Relaxed structures: KMgAuSe2

One point defect at a time was put into KMgAuSe2: K vacancy; O interstitial. The perfect cell has 30 atoms. Its lattice was held, and the atoms relaxed.

A neutral K vacancy in KMgAuSe2 (P2/c), 30-atom cell, relaxed in r2SCAN:
29
Lattice="-1.824 5.6575 6.6878 -7.3391 -5.6575 0.0215 5.5151 -5.6575 6.6663" pbc="T T T"
Se 1.135 -1.062 2.924
Au -4.548 -2.833 3.323
Au 2.737 -2.824 3.355
Se -2.965 -4.614 3.773
Se -2.942 1.093 3.763
K -1.334 3.855 4.741
Mg -5.085 -5.557 5.022
Mg 2.312 -5.616 5.022
K -1.377 -1.691 4.972
Mg -4.999 0.034 4.995
K -1.373 -7.544 5.406
Se -7.102 0.957 6.235
Se 0.264 -4.535 6.258
Se 0.168 1.107 6.27
Au -5.472 2.718 6.633
Au -5.516 -2.822 6.697
Au 1.839 -2.749 6.716
Se 3.457 -6.815 7.046
Se -3.865 -1.095 7.118
Se -3.944 -6.601 7.153
Mg 1.502 -5.645 8.322
K -2.262 -3.903 8.418
Mg -5.977 -0.058 8.36
Mg 1.316 0.002 8.375
K -2.305 1.749 8.359
Se -0.586 -6.701 9.506
Se -0.725 -1.074 9.659
Au 0.921 -2.827 10.032
Se -4.802 -4.58 10.48

A neutral K vacancy in KMgAuSe2 (P2/c), 30-atom cell, relaxed in PBEsol (doubtful: it relaxed to a cell whose proportions differ from the given one's by over 8%):
29
Lattice="-1.815 5.4965 6.6636 -7.3193 -5.4965 0.0169 5.5043 -5.4965 6.6467" pbc="T T T"
Se 1.092 -0.997 2.886
Au -4.524 -2.788 3.322
Au 2.717 -2.722 3.336
Se -2.909 1.058 3.749
Se -2.897 -4.517 3.775
K -1.328 3.751 4.727
K -1.367 -1.661 4.946
Mg -5.064 -5.409 5.003
Mg 2.3 -5.436 5.01
Mg -4.977 -0.003 4.961
K -1.373 -7.325 5.396
Se 0.215 -4.403 6.235
Se -7.088 0.92 6.188
Se 0.135 1.071 6.233
Au -5.429 2.646 6.577
Au -5.493 -2.749 6.663
Au 1.823 -2.666 6.714
Se 3.49 -6.595 7.031
Se -3.806 -1.074 7.096
Se -3.901 -6.407 7.152
Mg 1.49 -5.489 8.292
Mg -5.938 -0.053 8.322
K -2.294 1.71 8.316
K -2.245 -3.783 8.412
Mg 1.31 0.017 8.354
Se -0.609 -6.551 9.451
Se -0.758 -1.026 9.628
Au 0.915 -2.738 10.015
Se -4.76 -4.428 10.453

A neutral O interstitial in KMgAuSe2 (P2/c), 30-atom cell, relaxed in r2SCAN:
31
Lattice="-1.824 5.6575 6.6878 -7.3391 -5.6575 0.0215 5.5151 -5.6575 6.6663" pbc="T T T"
Mg -4.037 -5.214 1.791
K -7.63 -3.922 1.946
Se 0.878 -1.415 2.839
O -5.463 -5.544 3.105
Au -4.386 -2.551 3.377
Se -2.66 -4.202 3.842
Se -2.941 1.144 3.886
K -1.363 -7.322 4.897
Mg 2.311 -5.538 4.966
Mg -4.86 -5.19 4.958
Mg -5.053 0.133 5.107
K -1.336 4.057 5.094
K -1.315 -1.613 5.337
Se 0.264 1.134 6.156
Se 0.279 -4.543 6.316
Au 1.914 -2.758 6.584
Au 1.841 -8.378 6.704
Au -5.54 -2.746 6.783
Se -3.829 -6.615 6.923
Se 3.475 -6.618 7.074
Se -3.986 -0.961 7.289
K -2.299 1.69 8.1
Mg 1.438 -0.03 8.247
K -2.247 -3.927 8.339
Mg 1.444 -5.588 8.411
Se -0.649 -1.023 9.53
Se -0.669 -6.613 9.668
Au 0.775 2.62 9.953
Au 0.963 -2.765 10.052
Se -4.735 -4.594 10.378
Se -1.635 -4.457 12.974

A neutral O interstitial in KMgAuSe2 (P2/c), 30-atom cell, relaxed in PBEsol (doubtful: it relaxed to a cell whose proportions differ from the given one's by over 8%):
31
Lattice="-1.815 5.4965 6.6636 -7.3193 -5.4965 0.0169 5.5043 -5.4965 6.6467" pbc="T T T"
Mg -4.043 -5.073 1.776
Se 0.872 -1.402 2.87
O -5.502 -5.327 3.082
Au -4.335 -2.447 3.282
Se -2.633 -4.088 3.823
Se -2.873 1.129 3.905
K -1.375 -7.129 4.842
Mg -4.866 -5.006 4.94
Mg 2.316 -5.415 4.951
Mg -5.018 0.132 5.096
K -1.3 3.936 5.098
K -1.326 -1.579 5.316
Se 0.216 1.083 6.144
Se 0.237 -4.445 6.261
Au 1.917 -2.709 6.48
Au 1.848 -8.105 6.706
Se -3.791 -6.446 6.876
Au -5.562 -2.694 6.863
Se 3.522 -6.396 7.085
Se -3.949 -0.955 7.279
K -2.309 1.654 8.067
Mg 1.437 -0.076 8.215
K -2.241 -3.822 8.292
Mg 1.459 -5.361 8.383
K -2.106 -9.252 8.547
Se -0.683 -1.01 9.485
Se -0.67 -6.394 9.631
Au 0.819 2.52 9.921
Au 0.958 -2.685 10.08
Se -4.667 -4.515 10.335
Se -1.636 -4.308 12.913
